Relaxed structures: LuCuIn

In LuCuIn, one Lu atom in 9 was replaced by Ca, Sc or Zr. All runs used one cell of 27 atoms, in which the atoms and the lattice relaxed.

LuCuIn (P31m), relaxed in r2SCAN:
{"group": "P31m", "cell": {"a": 7.395, "c": 3.764}, "sites": [["Cu", "1a", 0, 0, 0.0003], ["Cu", "2b", "1/3", "2/3", 0.4998], ["In", "3c", 0, 0.2592, 0.5001], ["Lu", "3c", 0, 0.5922, 0.9999]]}

LuCuIn (P31m), relaxed in PBEsol:
{"group": "P31m", "cell": {"a": 7.342, "c": 3.728}, "sites": [["Cu", "1a", 0, 0, 0.0003], ["Cu", "2b", "1/3", "2/3", 0.4998], ["In", "3c", 0, 0.2599, 0.5001], ["Lu", "3c", 0, 0.5926, 0.9999]]}

LuCuIn (P31m), relaxed in HSE06:
{"group": "P31m", "cell": {"a": 7.46, "c": 3.803}, "sites": [["Cu", "1a", 0, 0, 0.9998], ["Cu", "2b", "1/3", "2/3", 0.5001], ["In", "3c", 0, 0.7417, 0.4999], ["Lu", "3c", 0, 0.4088, 0]]}

Ca substituting for Lu in LuCuIn (P31m), 1 in 9, relaxed in r2SCAN:
27
Lattice="7.4071 0 3.7834 -3.7035 6.4199 3.7834 -3.7035 -6.4199 3.7834" pbc="T T T"
Lu -1.509 -2.626 3.778
Cu 0.013 0 3.774
Lu 3.029 0 3.801
Cu 7.389 0 3.793
Lu -1.509 2.626 3.778
Cu -3.695 -2.166 5.592
In -1.916 0 5.644
Cu -3.695 2.166 5.592
In -2.738 -4.756 5.688
Cu 3.703 -2.141 5.672
In 0.956 -1.652 5.679
In 5.494 0 5.685
In 0.956 1.652 5.679
Cu 3.703 2.141 5.672
In -2.738 4.756 5.688
Cu 0.009 -4.246 5.763
Cu 0.009 4.246 5.763
Lu 2.203 -3.803 7.567
Lu -1.527 -2.617 7.571
Ca -4.377 0 7.562
Cu -0.03 0 7.566
Lu 3.016 0 7.553
Lu -1.527 2.617 7.571
Lu 2.203 3.803 7.567
In 0.951 -1.666 9.442
In 0.951 1.666 9.442
In -1.918 0 9.479

Ca substituting for Lu in LuCuIn (P31m), 1 in 9, relaxed in PBEsol:
27
Lattice="7.3532 0 3.7448 -3.6765 6.3751 3.7447 -3.6765 -6.3751 3.7447" pbc="T T T"
Lu -1.492 -2.609 3.738
Cu 0.016 0 3.735
Lu -1.492 2.609 3.738
Lu 3.005 0 3.76
Cu 7.331 0 3.753
Cu -3.666 -2.15 5.536
Cu -3.666 2.15 5.536
In -2.714 -4.721 5.625
Cu 3.676 -2.127 5.617
In 0.952 -1.644 5.622
In -1.906 0 5.587
In 5.448 0 5.629
In 0.952 1.644 5.622
Cu 3.676 2.127 5.617
In -2.714 4.721 5.625
Cu 0.009 -4.217 5.701
Cu 0.009 4.217 5.701
Lu 2.186 -3.779 7.492
Lu -1.518 -2.595 7.494
Ca -4.349 0 7.483
Cu -0.028 0 7.49
Lu 2.991 0 7.479
Lu -1.518 2.595 7.494
Lu 2.186 3.779 7.492
In 0.946 -1.658 9.348
In 0.946 1.658 9.348
In -1.911 0 9.378

Ca substituting for Lu in LuCuIn (P31m), 1 in 9, relaxed in HSE06:
27
Lattice="7.479 0 3.8193 -3.7396 6.4778 3.8195 -3.7396 -6.4778 3.8195" pbc="T T T"
Lu -1.534 -2.649 3.818
Cu 0.009 0 3.811
Lu 3.066 0 3.832
Cu 7.463 0 3.831
Lu -1.534 2.649 3.818
In -2.771 -4.801 5.747
Cu -3.734 -2.181 5.657
Cu 3.739 -2.16 5.725
In 0.964 -1.663 5.727
In -1.929 0 5.708
In 5.553 0 5.736
In 0.964 1.663 5.727
Cu -3.734 2.181 5.657
Cu 3.739 2.16 5.725
In -2.771 4.801 5.747
Cu 0.009 -4.287 5.808
Cu 0.009 4.287 5.808
Lu 2.221 -3.832 7.639
Lu -1.537 -2.646 7.641
Ca -4.425 0 7.637
Cu -0.019 0 7.636
Lu 3.053 0 7.627
Lu -1.537 2.646 7.641
Lu 2.221 3.832 7.639
In 0.958 -1.677 9.533
In 0.958 1.677 9.533
In -1.925 0 9.562

Sc substituting for Lu in LuCuIn (P31m), 1 in 9, relaxed in r2SCAN:
27
Lattice="7.3789 0 3.7462 -3.6895 6.3975 3.7463 -3.6895 -6.3975 3.7463" pbc="T T T"
Lu 3.013 0 3.732
Lu -1.511 -2.59 3.754
Cu -0.012 0 3.755
Lu -1.511 2.59 3.754
In -2.729 -4.749 5.602
Cu -0.003 -4.278 5.571
Cu 3.693 -2.129 5.622
In 0.962 -1.658 5.615
In 5.467 0 5.612
In 0.962 1.658 5.615
Cu 3.693 2.129 5.622
Cu -0.003 4.278 5.571
In -2.729 4.749 5.602
Cu -3.692 -2.126 5.667
In -1.934 0 5.678
Cu -3.692 2.126 5.667
Lu 2.178 -3.788 7.488
Lu -1.487 -2.621 7.489
Sc -4.404 0 7.492
Cu 0.028 0 7.5
Lu 3.023 0 7.508
Lu -1.487 2.621 7.489
Lu 2.178 3.788 7.488
In -1.938 0 9.313
In 0.975 -1.655 9.387
In 0.975 1.655 9.387
Cu -0.016 0 11.22

Sc substituting for Lu in LuCuIn (P31m), 1 in 9, relaxed in PBEsol:
27
Lattice="7.3285 0 3.7085 -3.6643 6.3546 3.7086 -3.6643 -6.3546 3.7086" pbc="T T T"
Lu -1.502 -2.566 3.718
Cu -0.013 0 3.718
Lu 2.99 0 3.692
Lu -1.502 2.566 3.718
In -2.708 -4.714 5.544
Cu -0.003 -4.249 5.508
Cu -0.003 4.249 5.508
In -2.708 4.714 5.544
Cu -3.667 -2.113 5.617
Cu 3.668 -2.114 5.566
In 0.958 -1.65 5.557
In -1.926 0 5.626
In 5.425 0 5.555
In 0.958 1.65 5.557
Cu -3.667 2.113 5.617
Cu 3.668 2.114 5.566
Lu 2.163 -3.765 7.412
Lu -1.471 -2.603 7.414
Sc -4.381 0 7.417
Cu 0.032 0 7.425
Lu 3.001 0 7.435
Lu -1.471 2.603 7.414
Lu 2.163 3.765 7.412
In -1.93 0 9.215
In 0.972 -1.648 9.294
In 0.972 1.648 9.294
Cu -0.02 0 11.105

Sc substituting for Lu in LuCuIn (P31m), 1 in 9, relaxed in HSE06:
27
Lattice="7.4425 0 3.783 -3.7213 6.4523 3.7831 -3.7213 -6.4523 3.7831" pbc="T T T"
Lu -1.53 -2.615 3.793
Cu -0.014 0 3.794
Lu 3.048 0 3.764
Lu -1.53 2.615 3.793
Cu -0.004 -4.32 5.613
Cu -0.004 4.32 5.613
In -2.757 -4.797 5.655
Cu -3.726 -2.14 5.735
Cu 3.726 -2.146 5.678
In 0.969 -1.666 5.668
In -1.945 0 5.746
In 5.522 0 5.666
In 0.969 1.666 5.668
Cu -3.726 2.14 5.735
Cu 3.726 2.146 5.678
In -2.757 4.797 5.655
Lu 2.191 -3.814 7.561
Lu -1.499 -2.652 7.561
Sc -4.445 0 7.566
Cu 0.036 0 7.574
Lu 3.059 0 7.587
Lu -1.499 2.652 7.561
Lu 2.191 3.814 7.561
In -1.949 0 9.394
In 0.982 -1.663 9.483
In 0.982 1.663 9.483
Cu -0.018 0 11.328

Zr substituting for Lu in LuCuIn (P31m), 1 in 9, relaxed in r2SCAN:
27
Lattice="7.3761 0 3.7389 -3.6878 6.4036 3.7385 -3.6878 -6.4036 3.7385" pbc="T T T"
Lu 3.004 0 3.73
Lu -1.523 -2.582 3.753
Cu -0.024 0 3.77
Lu -1.523 2.582 3.753
Cu -0.008 -4.294 5.515
Cu -0.008 4.294 5.515
In -2.74 -4.756 5.6
Cu 3.696 -2.13 5.607
In 0.967 -1.672 5.6
In 5.467 0 5.595
In 0.967 1.672 5.6
Cu 3.696 2.13 5.607
In -2.74 4.756 5.6
Cu -3.694 -2.123 5.703
In -1.937 0 5.68
Cu -3.694 2.123 5.703
Lu 2.177 -3.796 7.468
Lu -1.468 -2.621 7.473
Zr -4.421 0 7.476
Cu 0.047 0 7.472
Lu 3.028 0 7.485
Lu -1.468 2.621 7.473
Lu 2.177 3.796 7.468
In -1.929 0 9.285
In 0.979 -1.657 9.363
In 0.979 1.657 9.363
Cu 0.002 0 11.19

Zr substituting for Lu in LuCuIn (P31m), 1 in 9, relaxed in PBEsol:
27
Lattice="7.3261 0 3.7001 -3.6627 6.3613 3.6995 -3.6627 -6.3613 3.6995" pbc="T T T"
Lu -1.516 -2.556 3.717
Cu -0.026 0 3.732
Lu 2.983 0 3.688
Lu -1.516 2.556 3.717
Cu -0.007 -4.264 5.447
Cu -0.007 4.264 5.447
In -2.719 -4.721 5.541
Cu 3.671 -2.115 5.549
In 0.965 -1.665 5.54
In 5.425 0 5.537
In 0.965 1.665 5.54
Cu 3.671 2.115 5.549
In -2.719 4.721 5.541
In -1.931 0 5.629
Cu -3.669 -2.112 5.654
Cu -3.669 2.112 5.654
Lu 2.163 -3.773 7.39
Lu -1.45 -2.605 7.393
Zr -4.402 0 7.398
Cu 0.052 0 7.395
Lu 3.007 0 7.41
Lu -1.45 2.605 7.393
Lu 2.163 3.773 7.39
In -1.922 0 9.181
In 0.976 -1.652 9.267
In 0.976 1.652 9.267
Cu -0.004 0 11.071

Zr substituting for Lu in LuCuIn (P31m), 1 in 9, relaxed in HSE06:
27
Lattice="7.4427 0 3.7647 -3.7209 6.4644 3.764 -3.7209 -6.4644 3.764" pbc="T T T"
Lu -1.537 -2.606 3.78
Cu -0.031 0 3.803
Lu 3.036 0 3.753
Lu -1.537 2.606 3.78
Cu -0.009 -4.339 5.535
Cu -0.009 4.339 5.535
In -2.765 -4.813 5.63
Cu 3.731 -2.149 5.645
In 0.976 -1.682 5.639
In 5.522 0 5.633
In 0.976 1.682 5.639
Cu 3.731 2.149 5.645
In -2.765 4.813 5.63
In -1.959 0 5.741
Cu -3.727 -2.143 5.76
Cu -3.727 2.143 5.76
Lu 2.194 -3.826 7.516
Lu -1.48 -2.655 7.527
Zr -4.47 0 7.525
Cu 0.056 0 7.525
Lu 3.067 0 7.54
Lu -1.48 2.655 7.527
Lu 2.194 3.826 7.516
In -1.951 0 9.328
In 0.992 -1.665 9.434
In 0.992 1.665 9.434
Cu -0.008 0 11.257
